Relaxed structures: TaNb4N5

In TaNb4N5, every N atom was replaced by C or P. Each began in the structure of TaNb4N5, and the atoms and the lattice relaxed within its symmetry.

TaNb4C5 (P-6m2), relaxed in r2SCAN (VASP):
{"group": "P-6m2", "cell": {"a": 3.057, "c": 14.322}, "sites": [["C", "1d", "1/3", "2/3", 0.5], ["C", "2h", "1/3", "2/3", 0.0993], ["C", "2h", "1/3", "2/3", 0.2999], ["Nb", "2i", "2/3", "1/3", 0.2002], ["Nb", "2i", "2/3", "1/3", 0.4001], ["Ta", "1e", "2/3", "1/3", 0]]}

TaNb4P5 (P-6m2), relaxed in r2SCAN (VASP):
{"group": "P-6m2", "cell": {"a": 3.33, "c": 16.604}, "sites": [["Nb", "2i", "2/3", "1/3", 0.1998], ["Nb", "2i", "2/3", "1/3", 0.3999], ["P", "1d", "1/3", "2/3", 0.5], ["P", "2h", "1/3", "2/3", 0.0997], ["P", "2h", "1/3", "2/3", 0.2999], ["Ta", "1e", "2/3", "1/3", 0]]}

TaNb4C5 (P-6m2), held on the lattice of TaNb4N5, relaxed in r2SCAN (VASP):
{"group": "P-6m2", "cell": {"a": 2.95, "c": 14.397}, "sites": [["C", "1d", "1/3", "2/3", 0.5], ["C", "2h", "1/3", "2/3", 0.0996], ["C", "2h", "1/3", "2/3", 0.3], ["Nb", "2i", "2/3", "1/3", 0.2001], ["Nb", "2i", "2/3", "1/3", 0.4], ["Ta", "1e", "2/3", "1/3", 0]]}
